Relaxed structures: WMoSe2Te2

In a sheet of WMoSe2Te2, every W atom was replaced by V, Nb or Sn. Each began in the structure of WMoSe2Te2, and the atoms and the in-plane lattice relaxed within its symmetry.

A sheet of WMoSe2Te2, relaxed in PBE (VASP):
6
Lattice="3.4364 0 0 0 5.9286 0 0 0 16.7723" pbc="T T F"
Te 1.718 4.933 6.499
Se 0 1.978 6.781
W 1.718 0.983 8.388
Mo 0 3.957 8.39
Se 1.718 4.945 9.998
Te 0 1.979 10.276

A sheet of VMoSe2Te2, spin-polarized, relaxed in PBE (VASP):
6
Lattice="3.4054 0 0 0 5.9831 0 0 0 16.7271" pbc="T T F"
Te 1.703 5.003 6.476
Se 0 1.953 6.822
V 1.703 0.984 8.355
Mo 0 4.001 8.36
Se 1.703 5.017 9.944
Te 0 1.989 10.229

A sheet of NbMoSe2Te2, relaxed in PBE (VASP):
6
Lattice="3.4636 0 0 0 6.0573 0 0 0 16.7989" pbc="T T F"
Te 1.732 5.029 6.512
Se 0 2.029 6.754
Nb 1.732 1.045 8.389
Mo 0 3.993 8.4
Se 1.732 5.026 9.981
Te 0 2.061 10.365

A sheet of SnMoSe2Te2, unstable to distortion according to a learned potential, relaxed in PBE (VASP):
6
Lattice="3.5171 0 0 0 6.9706 0 0 0 16.8061" pbc="T T F"
Te 1.759 5.571 6.54
Se 0 2.647 6.821
Sn 1.759 1.044 8.279
Mo 0 4.576 8.458
Se 1.759 5.629 9.958
Te 0 2.607 10.369

A sheet of VMoSe2Te2, held on the lattice of WMoSe2Te2, spin-polarized, relaxed in PBE (VASP):
6
Lattice="3.4365 0 0 0 5.9289 0 0 0 16.7723" pbc="T T F"
Te 1.718 4.954 6.501
Se 0 1.934 6.848
V 1.718 0.981 8.381
Mo 0 3.972 8.383
Se 1.718 4.97 9.97
Te 0 1.965 10.248
